Crystal record: Li4Nb3V5O16 (Cm)

The starting structure is Materials Project mp-772554.

Method
VASP relaxed the atoms and the lattice in PBE+U, with PBE PAW potentials (Li_sv, O, V_pv, Nb_pv), a 520 eV cutoff, Gaussian smearing of 0.05 eV, U = 3.25 eV on V d and 4×4×2 k-points along the computed cell's own vectors. r2SCAN was run once at that geometry, with no U, from the same starting spins. The spins are collinear and spin–orbit coupling is left out, so no moment has an orbital part. An atom's moment is the part within a sphere round it, so the atoms' moments needn't add up to the cell's. In a test, such moments on V to Ni lay typically 0.2 to 0.4 μB from measured ordered moments. In a test, a search of spin orders like the one below ended with antiparallel spins for three in four known antiferromagnets, and with parallel ones for seven in eight ferromagnets.

Computing times, on virtual CPUs of a shared server
Method | k-points | Work | Runs | Total CPU time
PBE+U (VASP) | 4×4×2 | 1 cell of 28 atoms, relaxed | 9 | 27 h
r2SCAN (VASP) | 4×4×2 | 1 cell of 28 atoms, fixed geometry | 1 | 1.9 h
A total includes any relaxation, mostly from another method's geometry, and further runs for band edges, spin states, other properties or references, whose cells and meshes can differ.

In a metal, r2SCAN tends to overstate moments. The PBE+U formation energy is against the pure elements, each relaxed by the same method but with no U on V. It includes the fitted corrections of Wang et al. (2021) that the Materials Project uses: −0.687 eV for each O and −1.700 eV for each V. In a test on known compounds, such values lay typically 0.05 eV per atom from measured enthalpies, and over 0.18 in one case of ten. It doesn't show whether the crystal is stable against other compounds.

Structure
The crystal is monoclinic (Cm). Its 28-atom cell in extended XYZ format, in Å:
28
Lattice="5.2487 -3.0135 0.0109 5.2487 3.0135 0.0109 -0.2107 0 9.8535" pbc="T T T"
Li 6.963 0 0.994
Li 0.087 0 0.036
Li 0.001 0 4.988
Li 3.407 0 6.015
O 5.926 -1.49 3.962
O 5.332 0 6.557
O 6.892 0 8.876
O 10.337 0 6.785
O 10.442 0 1.836
O 5.926 1.49 3.962
O 7.662 -1.329 6.52
O 7.662 1.329 6.52
O 1.531 0 8.86
O 8.62 0 4.005
O 2.73 -1.381 1.519
O 2.73 1.381 1.519
O 3.435 0 4.047
O 4.197 -1.544 8.851
O 5.003 0 1.538
O 4.197 1.544 8.851
V 6 -1.482 7.766
V 6.796 0 5.115
V 6 1.482 7.766
V 1.743 0 2.826
V 3.477 0 0.103
Nb 8.572 0 7.759
Nb 4.233 -1.484 2.837
Nb 4.233 1.484 2.837

Spin moments in μB, in the same order of atoms:
PBE+U: 0.00 0.00 0.00 0.00 0.02 −0.01 0.01 0.02 −0.01 0.02 0.01 0.01 −0.01 0.00 0.01 0.01 −0.01 0.01 0.00 0.01 1.84 −1.89 1.84 2.43 −1.89 0.02 −0.08 −0.08
r2SCAN: 0.00 0.00 0.00 0.00 0.02 −0.02 0.02 0.03 −0.01 0.02 0.01 0.01 −0.01 0.00 0.02 0.02 0.00 0.02 0.00 0.02 1.76 −1.86 1.76 2.25 −1.91 0.05 −0.09 −0.09

Results
Net spin moment of the 28-atom cell: PBE+U gives 2.50 μB, r2SCAN gives 2.19 μB
Formation energy: PBE+U gives −2.642 eV/atom
Volume: PBE+U gives 11.13 Å³ per atom

In PBE+U the state given has antiparallel spins that don't cancel, and no gap or one of under 0.1 eV. Its spins started with sizes of 3 μB on V. The crystal was first relaxed from a start with parallel spins, and two other patterns of signs were then tried at that geometry. The lower lay 8 meV per atom of V below the first state, so it was relaxed in its turn and is the one given. The first had parallel spins, with a net moment of 11.49 μB for this cell. So small a difference leaves the true order open. The relaxation kept the symmetry of the atoms and their starting spins. Any distortions of under 0.02 Å were then averaged out.